Relaxed structures: Ti2Fe

Biaxial strain was applied to Ti2Fe in the (110) plane. Positive strain is tensile. The atoms and the rest of the lattice relaxed, so that the only stress is the imposed one.

Ti2Fe (I4/mmm), relaxed in PBEsol (GPAW):
{"group": "I4/mmm", "cell": {"a": 2.955, "c": 9.417}, "sites": [["Fe", "2a", 0, 0, 0], ["Ti", "4e", 0, 0, 0.3471]]}

Ti2Fe (I4/mmm), +0.5% biaxial strain in the (110) plane, relaxed in r2SCAN (VASP):
{"group": "Fmmm", "cell": {"a": 4.187, "b": 4.229, "c": 9.587}, "sites": [["Fe", "4a", 0, 0, 0], ["Ti", "8i", 0, 0, 0.3482]]}

Ti2Fe (I4/mmm), +0.5% biaxial strain in the (110) plane, relaxed in PBEsol (GPAW):
{"group": "Fmmm", "cell": {"a": 4.158, "b": 4.201, "c": 9.464}, "sites": [["Fe", "4a", 0, 0, 0], ["Ti", "8i", 0, 0, 0.3473]]}

Ti2Fe (I4/mmm), +1% biaxial strain in the (110) plane, relaxed in r2SCAN (VASP):
{"group": "Fmmm", "cell": {"a": 4.166, "b": 4.25, "c": 9.634}, "sites": [["Fe", "4a", 0, 0, 0], ["Ti", "8i", 0, 0, 0.3484]]}

Ti2Fe (I4/mmm), +1% biaxial strain in the (110) plane, relaxed in PBEsol (GPAW):
{"group": "Fmmm", "cell": {"a": 4.137, "b": 4.222, "c": 9.511}, "sites": [["Fe", "4a", 0, 0, 0], ["Ti", "8i", 0, 0, 0.3475]]}

Ti2Fe (I4/mmm), +1.5% biaxial strain in the (110) plane, relaxed in r2SCAN (VASP):
{"group": "Fmmm", "cell": {"a": 4.146, "b": 4.271, "c": 9.682}, "sites": [["Fe", "4a", 0, 0, 0], ["Ti", "8i", 0, 0, 0.3486]]}

Ti2Fe (I4/mmm), +1.5% biaxial strain in the (110) plane, relaxed in PBEsol (GPAW):
{"group": "Fmmm", "cell": {"a": 4.116, "b": 4.242, "c": 9.558}, "sites": [["Fe", "4a", 0, 0, 0], ["Ti", "8i", 0, 0, 0.3477]]}

Ti2Fe (I4/mmm), +1.5% biaxial strain in the (110) plane, other dimensions held, relaxed in r2SCAN (VASP):
{"group": "Fmmm", "cell": {"a": 4.208, "b": 4.271, "c": 9.682}, "sites": [["Fe", "4a", 0, 0, 0], ["Ti", "8i", 0, 0, 0.3487]]}

Ti2Fe (I4/mmm), +1.5% biaxial strain in the (110) plane, other dimensions held, relaxed in PBEsol (GPAW):
{"group": "Fmmm", "cell": {"a": 4.18, "b": 4.242, "c": 9.558}, "sites": [["Fe", "4a", 0, 0, 0], ["Ti", "8i", 0, 0, 0.3478]]}
